Monoclinic WV7N8 from first principles

WV7N8 was derived from WMo7N8 (P2/m; itself made from MoN by substitution) by replacing Mo by V.

Structure relaxed by PBE in the program VASP. Relaxed separately: the machine-learned potential MACE-MPA-0.

Computing times, on virtual CPUs of a shared server
Method | k-points | One run
PBE (VASP) | 6×11×3 | 3.4 min on 4 CPUs
revTPSS (VASP) | 6×11×3 | 7.3 min on 8 CPUs
MACE-MPA-0 | n/a | under 1 s on 1 CPU
One run is the wall time to compute the 16-atom cell from scratch, at fixed geometry with those k-points, plus any analysis of its bands, orbitals and charges, which differs between methods.

The density of states is a broadened average over interpolated bands, and can be 20% or more from the value at the Fermi level itself.

The crystal is monoclinic (P2/m). Its primitive cell in POSCAR format:
WV7N8
1.0
0 -0.0006 4.7925
2.7692 0 0
0 10.7428 0.0001
N V W
8 7 1
Direct
0.3339 0 0.1237
0.1697 0.5 0.3684
0.3361 0 0.629
0.1668 0.5 0.8768
0.8332 0.5 0.1232
0.6639 0 0.371
0.8303 0.5 0.6316
0.6661 0 0.8763
0 0 0
0.999 0 0.2449
0.001 0 0.7551
0.5 0.5 0
0.5012 0.5 0.2474
0.5 0.5 0.5
0.4988 0.5 0.7526
0 0 0.5

Property | Method and value
Formation energy (eV/atom) | PBE gives −0.979, MACE-MPA-0 gives −0.880
Volume per atom (Å³) | PBE gives 8.91, MACE-MPA-0 gives 9.07
Bulk modulus (GPa) | MACE-MPA-0 gives 270
Density of states within 0.4 eV of E_F (states/eV per atom) | PBE gives 0.46

It has no band gap in PBE, and the states at the Fermi level are mainly V d.

At 0 K, MACE-MPA-0 finds it unstable, with imaginary vibration at the zone centre (down to 47i cm⁻¹).